Relaxed structures: CuSnO2

Biaxial strain was applied to a sheet of CuSnO2 in its plane. Positive strain is tensile. Only the atoms relaxed in the strained cells.

A sheet of CuSnO2, +2.25% biaxial strain in its plane, relaxed in PBEsol (VASP):
4
Lattice="3.8663 0 0 0 3.8663 0 0 0 14.5228" pbc="T T F"
Cu 0 0 6.542
O 1.933 0 6.84
O 0 1.933 6.84
Sn 1.933 1.933 7.989
